Relaxed structures: InCu3O2

Films of InCu3O2 with (0001) faces were cut to different thicknesses. Each has the bulk's composition, and bare surfaces. Indices refer to the conventional cell of the ordered crystal (R-3m). The in-plane lattice was held at the bulk's, and all atoms relaxed.

The (0001) surface of InCu3O2 (R-3m), 16.2 Å film, relaxed in PBEsol:
30
Lattice="5.7333 0 0 -2.8667 4.9652 0 0 0 27.5447" pbc="T T F"
O 2.867 1.655 6.695
In 0 3.31 7.269
Cu 1.465 0.846 7.502
Cu 4.268 0.846 7.502
Cu 2.867 3.273 7.502
O 0 0 8.195
O 0 3.31 9.612
Cu 2.867 0.017 10.393
Cu 1.448 2.474 10.393
Cu 4.286 2.474 10.393
In 0 0 10.583
O 2.867 1.655 11.228
O 0 0 13.003
Cu 0 1.655 13.772
In 2.867 1.655 13.772
Cu -1.433 4.138 13.772
Cu 1.433 4.138 13.772
O 0 3.31 14.542
O 2.867 1.655 16.317
In 0 3.31 16.962
Cu 1.448 0.836 17.152
Cu 4.286 0.836 17.152
Cu 2.867 3.294 17.152
O 0 0 17.932
O 0 3.31 19.35
Cu 2.867 0.037 20.042
Cu 1.465 2.464 20.042
Cu 4.268 2.464 20.042
In 0 0 20.275
O 2.867 1.655 20.85
